Relaxed structures: InGaN2

Biaxial strain was applied to InGaN2 in the (0001) plane. Positive strain is tensile. Indices refer to the conventional cell of the ordered crystal (P3m1). The atoms and the rest of the lattice relaxed, so that the only stress is the imposed one.

InGaN2 (P3m1), +1% biaxial strain in the (0001) plane, relaxed in PBEsol (VASP):
{"group": "P3m1", "cell": {"a": 3.388, "c": 5.467}, "sites": [["Ga", "1a", 0, 0, 0.0014], ["In", "1b", "1/3", "2/3", 0.4987], ["N", "1a", 0, 0, 0.3536], ["N", "1b", "1/3", "2/3", 0.8964]]}

InGaN2 (P3m1), +2% biaxial strain in the (0001) plane, relaxed in PBEsol (VASP):
{"group": "P3m1", "cell": {"a": 3.421, "c": 5.434}, "sites": [["Ga", "1a", 0, 0, 0.0006], ["In", "1b", "1/3", "2/3", 0.4966], ["N", "1a", 0, 0, 0.3555], ["N", "1b", "1/3", "2/3", 0.8974]]}

InGaN2 (P3m1), +2% biaxial strain in the (0001) plane, other dimensions held, relaxed in PBEsol (VASP):
{"group": "P3m1", "cell": {"a": 3.421, "c": 5.5}, "sites": [["Ga", "1a", 0, 0, 0.0018], ["In", "1b", "1/3", "2/3", 0.4977], ["N", "1a", 0, 0, 0.3543], ["N", "1b", "1/3", "2/3", 0.8962]]}
